Relaxed structures: ZnAl2GeO6

In ZnAl2GeO6, every Zn atom was replaced by Mg, Cu or Cd. Each began in the structure of ZnAl2GeO6, and the atoms and the lattice relaxed within its symmetry.

ZnAl2GeO6 (P-3m1), relaxed in r2SCAN+D3(BJ) (VASP):
{"group": "P-3m1", "cell": {"a": 2.964, "c": 13.739}, "sites": [["Al", "2d", "1/3", "2/3", 0.2916], ["Ge", "1a", 0, 0, 0], ["O", "2c", 0, 0, 0.2497], ["O", "2d", "1/3", "2/3", 0.0671], ["O", "2d", "1/3", "2/3", 0.4148], ["Zn", "1b", 0, 0, 0.5]]}

CuAl2GeO6 (P-3m1), spin-polarized, relaxed in rev-vdW-DF2 (VASP):
{"group": "P-3m1", "cell": {"a": 3.0, "c": 13.635}, "sites": [["Al", "2d", "1/3", "2/3", 0.2904], ["Cu", "1b", 0, 0, 0.5], ["Ge", "1a", 0, 0, 0], ["O", "2c", 0, 0, 0.251], ["O", "2d", "1/3", "2/3", 0.0695], ["O", "2d", "1/3", "2/3", 0.4175]]}

CdAl2GeO6 (P-3m1), relaxed in rev-vdW-DF2 (VASP):
{"group": "P-3m1", "cell": {"a": 3.049, "c": 14.077}, "sites": [["Al", "2d", "1/3", "2/3", 0.2775], ["Cd", "1b", 0, 0, 0.5], ["Ge", "1a", 0, 0, 0], ["O", "2c", 0, 0, 0.2395], ["O", "2d", "1/3", "2/3", 0.0656], ["O", "2d", "1/3", "2/3", 0.3992]]}

CdAl2GeO6 (P-3m1), held on the lattice of ZnAl2GeO6, relaxed in r2SCAN+D3(BJ) (VASP):
{"group": "P-3m1", "cell": {"a": 2.964, "c": 13.734}, "sites": [["Al", "2d", "1/3", "2/3", 0.273], ["Cd", "1b", 0, 0, 0.5], ["Ge", "1a", 0, 0, 0], ["O", "2c", 0, 0, 0.2321], ["O", "2d", "1/3", "2/3", 0.0663], ["O", "2d", "1/3", "2/3", 0.3954]]}

CdAl2GeO6 (P-3m1), held on the lattice of ZnAl2GeO6, relaxed in rev-vdW-DF2 (VASP):
{"group": "P-3m1", "cell": {"a": 2.997, "c": 13.838}, "sites": [["Al", "2d", "1/3", "2/3", 0.2734], ["Cd", "1b", 0, 0, 0.5], ["Ge", "1a", 0, 0, 0], ["O", "2c", 0, 0, 0.2332], ["O", "2d", "1/3", "2/3", 0.0671], ["O", "2d", "1/3", "2/3", 0.3963]]}
